Relaxed structures: LiGa

Biaxial strain was applied to LiGa in the (001) plane. Positive strain is tensile. The atoms and the rest of the lattice relaxed, so that the only stress is the imposed one.

LiGa (Fd-3m), relaxed in vdW-DF2 (SIESTA):
{"group": "Fd-3m", "origin": 2, "cell": {"a": 6.507}, "sites": [["Ga", "8b", 0.125, 0.125, 0.625], ["Li", "8a", 0.125, 0.125, 0.125]]}

LiGa (Fd-3m), -1% biaxial strain in the (001) plane, relaxed in PBEsol (our DFT code) (doubtful):
{"group": "I4_1/amd", "origin": 2, "cell": {"a": 4.307, "c": 6.221}, "sites": [["Ga", "4b", 0, 0.25, 0.375], ["Li", "4a", 0, 0.25, 0.875]]}

LiGa (Fd-3m), -1% biaxial strain in the (001) plane, relaxed in PBE (GPAW):
{"group": "I4_1/amd", "origin": 2, "cell": {"a": 4.404, "c": 6.372}, "sites": [["Ga", "4b", 0, 0.25, 0.375], ["Li", "4a", 0, 0.25, 0.875]]}

LiGa (Fd-3m), -1% biaxial strain in the (001) plane, relaxed in vdW-DF2 (SIESTA):
{"group": "I4_1/amd", "origin": 2, "cell": {"a": 4.555, "c": 6.618}, "sites": [["Ga", "4b", 0, 0.25, 0.375], ["Li", "4a", 0, 0.25, 0.875]]}

LiGa (Fd-3m), -2% biaxial strain in the (001) plane, relaxed in PBEsol (our DFT code) (doubtful):
{"group": "I4_1/amd", "origin": 2, "cell": {"a": 4.263, "c": 6.286}, "sites": [["Ga", "4b", 0, 0.25, 0.375], ["Li", "4a", 0, 0.25, 0.875]]}

LiGa (Fd-3m), -2% biaxial strain in the (001) plane, relaxed in PBE (GPAW):
{"group": "I4_1/amd", "origin": 2, "cell": {"a": 4.36, "c": 6.441}, "sites": [["Ga", "4b", 0, 0.25, 0.375], ["Li", "4a", 0, 0.25, 0.875]]}

LiGa (Fd-3m), -2% biaxial strain in the (001) plane, relaxed in vdW-DF2 (SIESTA):
{"group": "I4_1/amd", "origin": 2, "cell": {"a": 4.509, "c": 6.721}, "sites": [["Ga", "4b", 0, 0.25, 0.375], ["Li", "4a", 0, 0.25, 0.875]]}

LiGa (Fd-3m), -3% biaxial strain in the (001) plane, relaxed in PBEsol (our DFT code) (doubtful):
{"group": "I4_1/amd", "origin": 2, "cell": {"a": 4.22, "c": 6.351}, "sites": [["Ga", "4b", 0, 0.25, 0.375], ["Li", "4a", 0, 0.25, 0.875]]}

LiGa (Fd-3m), -3% biaxial strain in the (001) plane, relaxed in PBE (GPAW):
{"group": "I4_1/amd", "origin": 2, "cell": {"a": 4.315, "c": 6.506}, "sites": [["Ga", "4b", 0, 0.25, 0.375], ["Li", "4a", 0, 0.25, 0.875]]}

LiGa (Fd-3m), -3% biaxial strain in the (001) plane, relaxed in r2SCAN (our DFT code):
{"group": "I4_1/amd", "origin": 2, "cell": {"a": 4.232, "c": 6.315}, "sites": [["Ga", "4b", 0, 0.25, 0.375], ["Li", "4a", 0, 0.25, 0.875]]}

LiGa (Fd-3m), -3% biaxial strain in the (001) plane, relaxed in vdW-DF2 (SIESTA):
{"group": "I4_1/amd", "origin": 2, "cell": {"a": 4.463, "c": 6.824}, "sites": [["Ga", "4b", 0, 0.25, 0.375], ["Li", "4a", 0, 0.25, 0.875]]}

LiGa (Fd-3m), -3% biaxial strain in the (001) plane, other dimensions held, relaxed in PBEsol (our DFT code) (doubtful):
{"group": "I4_1/amd", "origin": 2, "cell": {"a": 4.22, "c": 6.153}, "sites": [["Ga", "4b", 0, 0.25, 0.375], ["Li", "4a", 0, 0.25, 0.875]]}

LiGa (Fd-3m), -3% biaxial strain in the (001) plane, other dimensions held, relaxed in PBE (GPAW):
{"group": "I4_1/amd", "origin": 2, "cell": {"a": 4.315, "c": 6.292}, "sites": [["Ga", "4b", 0, 0.25, 0.375], ["Li", "4a", 0, 0.25, 0.875]]}

LiGa (Fd-3m), -3% biaxial strain in the (001) plane, other dimensions held, relaxed in vdW-DF2 (SIESTA):
{"group": "I4_1/amd", "origin": 2, "cell": {"a": 4.463, "c": 6.507}, "sites": [["Ga", "4b", 0, 0.25, 0.375], ["Li", "4a", 0, 0.25, 0.875]]}
